Tetragonal MgHf4Zn from first principles

The starting structure is a calculated one from the Alexandria database (agm005909035).

Method
The geometry is from r2SCAN (our DFT code, 500 eV cutoff) under symmetry constraints. Single-point runs followed with the hybrid HSE06 (our DFT code). Values from PBEsol (our DFT code) and the machine-learned potential MACE-MPA-0 follow a separate relaxation.

Computing times, on virtual CPUs of a shared Intel Xeon server
Method | k-points | One run
r2SCAN (our DFT code) | 12×12×3 | 1.8 min on 1 CPU
r2SCAN (VASP) | 12×12×3 | not given
PBEsol (our DFT code) | 12×12×3 | 67 s on 1 CPU
r2SCAN+rVV10 (our DFT code) | 12×12×3 | 68 s on 1 CPU
HSE06 (our DFT code) | 11×11×3 | 62 s on 8 CPUs
HSEsol (our DFT code) | 11×11×3 | 52 s on 8 CPUs
MACE-MPA-0 | n/a | under 1 s on 1 CPU
One run is the wall time to compute the 6-atom cell from scratch, at fixed geometry with those k-points, plus any analysis of its bands, orbitals and charges, which differs between methods.

HSE06 tends to make a metal's bands too wide and its moments too large, so a GGA is often nearer to measurement. The density of states is a broadened average over interpolated bands, and can be 20% or more from the value at the Fermi level itself.

Structure
Tetragonal, P4/mmm (No. 123), with a = 3.181 Å, c = 12.458 Å
Mg 1a (0, 0, 0)
Zn 1d (1/2, 1/2, 1/2)
Hf 2g (0, 0, 0.3562), 2h (1/2, 1/2, 0.1889)

Properties
Property | Method and value
Formation energy (eV/atom) | r2SCAN gives −0.081, PBEsol gives −0.068, MACE-MPA-0 gives −0.077
Volume per atom (Å³) | r2SCAN gives 21.01, PBEsol gives 20.52, MACE-MPA-0 gives 21.26
Bulk modulus (GPa) | PBEsol gives 88, MACE-MPA-0 gives 93
Density of states at E_F (states/eV per atom) | r2SCAN gives 0.65, HSE06 gives 0.58, PBEsol gives 0.74
Shear modulus (GPa) | PBEsol gives 47, MACE-MPA-0 gives 45
Debye temperature from elasticity (K) | PBEsol gives 253, MACE-MPA-0 gives 247
Highest phonon at Γ (cm⁻¹) | PBEsol gives 225, MACE-MPA-0 gives 206

It has no band gap in r2SCAN, and the states at the Fermi level are mainly Hf d. It has none in HSE06 or HSEsol either.

Stability
At 0 K, PBEsol finds no imaginary vibration at the zone centre.